Relaxed structures: Li2AgHF2

Biaxial strain was applied to Li2AgHF2 in the (0001) plane. Positive strain is tensile. Indices refer to the conventional cell of the ordered crystal (P-3m1). The atoms and the rest of the lattice relaxed, so that the only stress is the imposed one.

Li2AgHF2 (P-3m1), -0.75% biaxial strain in the (0001) plane, relaxed in PBEsol:
{"group": "P-3m1", "cell": {"a": 2.888, "c": 8.191}, "sites": [["Ag", "1b", 0, 0, 0.5], ["F", "2d", "1/3", "2/3", 0.7237], ["H", "1a", 0, 0, 0], ["Li", "2d", "1/3", "2/3", 0.1454]]}

Li2AgHF2 (P-3m1), -1.5% biaxial strain in the (0001) plane, relaxed in PBEsol:
{"group": "P-3m1", "cell": {"a": 2.866, "c": 8.221}, "sites": [["Ag", "1b", 0, 0, 0.5], ["F", "2d", "1/3", "2/3", 0.724], ["H", "1a", 0, 0, 0], ["Li", "2d", "1/3", "2/3", 0.1451]]}

Li2AgHF2 (P-3m1), -2.25% biaxial strain in the (0001) plane, relaxed in PBEsol:
{"group": "P-3m1", "cell": {"a": 2.844, "c": 8.25}, "sites": [["Ag", "1b", 0, 0, 0.5], ["F", "2d", "1/3", "2/3", 0.7244], ["H", "1a", 0, 0, 0], ["Li", "2d", "1/3", "2/3", 0.1447]]}

Li2AgHF2 (P-3m1), -2.25% biaxial strain in the (0001) plane, other dimensions held, relaxed in PBEsol:
{"group": "P-3m1", "cell": {"a": 2.844, "c": 8.161}, "sites": [["Ag", "1b", 0, 0, 0.5], ["F", "2d", "1/3", "2/3", 0.7251], ["H", "1a", 0, 0, 0], ["Li", "2d", "1/3", "2/3", 0.1436]]}
